Relaxed structures: NbRuNiAl

In NbRuNiAl, every Ni atom was replaced by Cu, Rh or Pt. Each began in the structure of NbRuNiAl, and the atoms and the lattice relaxed within its symmetry.

NbRuNiAl (I-4m2), relaxed in LDA (Quantum ESPRESSO):
{"group": "I-4m2", "cell": {"a": 3.953, "c": 6.908}, "sites": [["Al", "2b", 0, 0, 0.5], ["Nb", "2a", 0, 0, 0], ["Ni", "2c", 0, 0.5, 0.25], ["Ru", "2d", 0, 0.5, 0.75]]}

NbRuNiAl (I-4m2), relaxed in r2SCAN-L (VASP):
{"group": "I-4m2", "cell": {"a": 4.018, "c": 6.999}, "sites": [["Al", "2b", 0, 0, 0.5], ["Nb", "2a", 0, 0, 0], ["Ni", "2c", 0, 0.5, 0.25], ["Ru", "2d", 0, 0.5, 0.75]]}

NbRuCuAl (F-43m), relaxed in HSE06 (our DFT code):
{"group": "F-43m", "cell": {"a": 6.123}, "sites": [["Al", "4b", 0, 0, 0.5], ["Cu", "4d", 0.25, 0.25, 0.75], ["Nb", "4a", 0, 0, 0], ["Ru", "4c", 0.25, 0.25, 0.25]]}

NbRuRhAl (I-4m2), relaxed in PBEsol (our DFT code):
{"group": "I-4m2", "cell": {"a": 4.172, "c": 6.675}, "sites": [["Al", "2b", 0, 0, 0.5], ["Nb", "2a", 0, 0, 0], ["Rh", "2c", 0, 0.5, 0.25], ["Ru", "2d", 0, 0.5, 0.75]]}

NbRuRhAl (I-4m2), relaxed in LDA (Quantum ESPRESSO):
{"group": "I-4m2", "cell": {"a": 4.141, "c": 6.639}, "sites": [["Al", "2b", 0, 0, 0.5], ["Nb", "2a", 0, 0, 0], ["Rh", "2c", 0, 0.5, 0.25], ["Ru", "2d", 0, 0.5, 0.75]]}

NbRuRhAl (I-4m2), relaxed in r2SCAN-L (VASP):
{"group": "I-4m2", "cell": {"a": 4.206, "c": 6.735}, "sites": [["Al", "2b", 0, 0, 0.5], ["Nb", "2a", 0, 0, 0], ["Rh", "2c", 0, 0.5, 0.25], ["Ru", "2d", 0, 0.5, 0.75]]}

NbRuRhAl (I-4m2), relaxed in HSE06 (our DFT code):
{"group": "I-4m2", "cell": {"a": 4.175, "c": 6.672}, "sites": [["Al", "2b", 0, 0, 0.5], ["Nb", "2a", 0, 0, 0], ["Rh", "2c", 0, 0.5, 0.25], ["Ru", "2d", 0, 0.5, 0.75]]}

NbRuPtAl (I-4m2), relaxed in PBEsol (our DFT code):
{"group": "I-4m2", "cell": {"a": 4.027, "c": 7.347}, "sites": [["Al", "2b", 0, 0, 0.5], ["Nb", "2a", 0, 0, 0], ["Pt", "2c", 0, 0.5, 0.25], ["Ru", "2d", 0, 0.5, 0.75]]}

NbRuPtAl (I-4m2), relaxed in LDA (Quantum ESPRESSO):
{"group": "I-4m2", "cell": {"a": 3.998, "c": 7.305}, "sites": [["Al", "2b", 0, 0, 0.5], ["Nb", "2a", 0, 0, 0], ["Pt", "2c", 0, 0.5, 0.25], ["Ru", "2d", 0, 0.5, 0.75]]}

NbRuPtAl (I-4m2), relaxed in r2SCAN-L (VASP):
{"group": "I-4m2", "cell": {"a": 4.063, "c": 7.403}, "sites": [["Al", "2b", 0, 0, 0.5], ["Nb", "2a", 0, 0, 0], ["Pt", "2c", 0, 0.5, 0.25], ["Ru", "2d", 0, 0.5, 0.75]]}

NbRuPtAl (I-4m2), relaxed in HSE06 (our DFT code):
{"group": "I-4m2", "cell": {"a": 4.047, "c": 7.301}, "sites": [["Al", "2b", 0, 0, 0.5], ["Nb", "2a", 0, 0, 0], ["Pt", "2c", 0, 0.5, 0.25], ["Ru", "2d", 0, 0.5, 0.75]]}

NbRuRhAl (I-4m2), held on the lattice of NbRuNiAl, relaxed in r2SCAN (our DFT code):
{"group": "I-4m2", "cell": {"a": 4.02, "c": 6.928}, "sites": [["Al", "2b", 0, 0, 0.5], ["Nb", "2a", 0, 0, 0], ["Rh", "2c", 0, 0.5, 0.25], ["Ru", "2d", 0, 0.5, 0.75]]}

NbRuRhAl (I-4m2), held on the lattice of NbRuNiAl, relaxed in PBEsol (our DFT code):
{"group": "I-4m2", "cell": {"a": 3.986, "c": 6.951}, "sites": [["Al", "2b", 0, 0, 0.5], ["Nb", "2a", 0, 0, 0], ["Rh", "2c", 0, 0.5, 0.25], ["Ru", "2d", 0, 0.5, 0.75]]}

NbRuRhAl (I-4m2), held on the lattice of NbRuNiAl, relaxed in LDA (Quantum ESPRESSO):
{"group": "I-4m2", "cell": {"a": 3.952, "c": 6.908}, "sites": [["Al", "2b", 0, 0, 0.5], ["Nb", "2a", 0, 0, 0], ["Rh", "2c", 0, 0.5, 0.25], ["Ru", "2d", 0, 0.5, 0.75]]}

NbRuRhAl (I-4m2), held on the lattice of NbRuNiAl, relaxed in r2SCAN-L (VASP):
{"group": "I-4m2", "cell": {"a": 4.018, "c": 6.999}, "sites": [["Al", "2b", 0, 0, 0.5], ["Nb", "2a", 0, 0, 0], ["Rh", "2c", 0, 0.5, 0.25], ["Ru", "2d", 0, 0.5, 0.75]]}

NbRuRhAl (I-4m2), held on the lattice of NbRuNiAl, relaxed in HSE06 (our DFT code):
{"group": "I-4m2", "cell": {"a": 4.002, "c": 6.921}, "sites": [["Al", "2b", 0, 0, 0.5], ["Nb", "2a", 0, 0, 0], ["Rh", "2c", 0, 0.5, 0.25], ["Ru", "2d", 0, 0.5, 0.75]]}
